Relaxed structures: Sc2Si2O7

In Sc2Si2O7, every Si atom was replaced by Ti or Ge. Each began in the structure of Sc2Si2O7, and the atoms and the lattice relaxed within its symmetry.

Sc2Ti2O7 (C2/m), relaxed in r2SCAN:
{"group": "C2/m", "cell": {"a": 6.365, "b": 8.892, "c": 5.171, "beta": 100.38}, "sites": [["O", "2c", 0, 0, 0.5], ["O", "4i", 0.0682, 0.5, 0.2686], ["O", "8j", 0.2288, 0.1724, 0.1996], ["Sc", "4g", 0, 0.3126, 0], ["Ti", "4i", 0.2459, 0.5, 0.6051]]}

Sc2Ge2O7 (C2/m), relaxed in r2SCAN:
{"group": "C2/m", "cell": {"a": 6.568, "b": 8.7, "c": 4.921, "beta": 102.69}, "sites": [["Ge", "4i", 0.2368, 0, 0.4037], ["O", "2c", 0, 0, 0.5], ["O", "4i", 0.0872, 0.5, 0.2704], ["O", "8j", 0.2382, 0.1669, 0.2046], ["Sc", "4g", 0, 0.3094, 0]]}

Sc2Ti2O7 (C2/m), held on the lattice of Sc2Si2O7, relaxed in r2SCAN:
{"group": "C2/m", "cell": {"a": 6.514, "b": 8.499, "c": 4.688, "beta": 102.8}, "sites": [["O", "2c", 0, 0, 0.5], ["O", "4i", 0.0609, 0.5, 0.2568], ["O", "8j", 0.2473, 0.185, 0.2237], ["Sc", "4g", 0, 0.3026, 0], ["Ti", "4i", 0.2493, 0.5, 0.5949]]}

Sc2Ti2O7 (C2/m), held on the lattice of Sc2Si2O7, relaxed in PBEsol:
{"group": "C2/m", "cell": {"a": 6.479, "b": 8.488, "c": 4.695, "beta": 102.66}, "sites": [["O", "2c", 0, 0, 0.5], ["O", "4i", 0.0598, 0.5, 0.2564], ["O", "8j", 0.2472, 0.1855, 0.2236], ["Sc", "4g", 0, 0.3028, 0], ["Ti", "4i", 0.2481, 0.5, 0.5953]]}
